Relaxed structures: CoNiSi2

The outermost plane of Co on both faces of a (010) film of CoNiSi2 was replaced by Ru, Ir or Pt. The film has 16 atoms in its cell. They relaxed, at the in-plane lattice that an earlier step gave it.

A (010) film of CoNiSi2, about 12 Å thick (on the ordered crystal's own axes), relaxed in PBEsol:
16
Lattice="5.1816 0 0 0 3.1171 0 0 0 23.8246" pbc="T T F"
Co 2.454 0 6.662
Si 0.986 1.559 7.182
Si 4.219 0 7.956
Ni 2.634 1.559 8.744
Ni 0.037 1.559 9.354
Si 1.66 0 10.107
Si 3.571 1.559 10.932
Co 5.165 0 11.587
Co 2.574 0 12.238
Si 0.981 1.559 12.893
Si 4.251 0 13.717
Ni 2.628 1.559 14.47
Ni 0.043 1.559 15.081
Si 1.628 0 15.869
Si 3.577 1.559 16.643
Co 5.045 0 17.163

A (010) film of CoNiSi2, about 12 Å thick (on the ordered crystal's own axes), with Ru for the outermost Co, relaxed in PBEsol:
16
Lattice="5.1816 0 0 0 3.1171 0 0 0 23.5047" pbc="T T F"
Ru 2.525 0 6.316
Si 0.975 1.559 7.005
Si 4.215 0 7.803
Ni 2.614 1.559 8.587
Ni 0.03 1.559 9.187
Si 1.651 0 9.949
Si 3.562 1.559 10.762
Co 5.155 0 11.428
Co 2.564 0 12.076
Si 0.971 1.559 12.743
Si 4.242 0 13.556
Ni 2.621 1.559 14.317
Ni 0.023 1.559 14.918
Si 1.624 0 15.701
Si 3.566 1.559 16.5
Ru 5.116 0 17.189

A (010) film of CoNiSi2, about 12 Å thick (on the ordered crystal's own axes), with Ir for the outermost Co, relaxed in PBEsol:
16
Lattice="5.1816 0 0 0 3.1171 0 0 0 23.5047" pbc="T T F"
Ir 2.507 0 6.341
Si 0.936 1.559 6.983
Si 4.232 0 7.813
Ni 2.62 1.559 8.586
Ni 0.043 1.559 9.187
Si 1.654 0 9.955
Si 3.573 1.559 10.767
Co 5.163 0 11.432
Co 2.572 0 12.073
Si 0.982 1.559 12.738
Si 4.245 0 13.549
Ni 2.634 1.559 14.318
Ni 0.029 1.559 14.918
Si 1.641 0 15.692
Si 3.526 1.559 16.521
Ir 5.097 0 17.163

A (010) film of CoNiSi2, about 12 Å thick (on the ordered crystal's own axes), with Pt for the outermost Co, relaxed in PBEsol:
16
Lattice="5.1816 0 0 0 3.1171 0 0 0 23.5047" pbc="T T F"
Pt 2.493 0 6.357
Si 0.861 1.559 6.955
Si 4.269 0 7.833
Ni 2.628 1.559 8.572
Ni 0.058 1.559 9.206
Si 1.664 0 9.956
Si 3.581 1.559 10.773
Co 5.172 0 11.431
Co 2.581 0 12.073
Si 0.99 1.559 12.731
Si 4.255 0 13.548
Ni 2.648 1.559 14.298
Ni 0.038 1.559 14.933
Si 1.678 0 15.672
Si 3.452 1.559 16.549
Pt 5.084 0 17.148
